Relaxed structures: ZrPtSb2Br2

Sheets with different numbers of (001) layers were taken from layered ZrPtSb2Br2, stacked as in the bulk. Indices refer to the conventional cell of the ordered crystal (Pm). Each sheet stands free in vacuum, and its atoms and in-plane lattice relaxed.

A sheet of ZrPtSb2Br2 (Pm), 1 layer, relaxed in rVV10 (doubtful: the cells may differ in a second way, such as a distortion that only some of them made, so their differences needn't come from the stated change):
6
Lattice="6.1558 0 0 0 3.5912 0 0 0 17.1167" pbc="T T F"
Sb 4.154 0 6.228
Sb 0.523 1.796 7.1
Pt 3.19 1.796 7.941
Zr 5.233 0 9.165
Br 2.673 0 10.128
Br 5.772 1.796 11.148

A sheet of ZrPtSb2Br2 (Pm), 2 layers, relaxed in rVV10 (doubtful: the cells may differ in a second way, such as a distortion that only some of them made, so their differences needn't come from the stated change):
12
Lattice="6.1701 0 0 0 3.5826 0 0 0 24.3014" pbc="T T F"
Sb 4.864 0 5.951
Sb 1.235 1.791 6.807
Pt 3.894 1.791 7.672
Zr 5.935 0 8.865
Br 3.411 0 9.933
Br 0.358 1.791 10.837
Sb 4.141 0 13.651
Sb 0.52 1.791 14.604
Pt 3.208 1.791 15.391
Zr 5.234 0 16.633
Br 2.65 0 17.557
Br 5.749 1.791 18.628
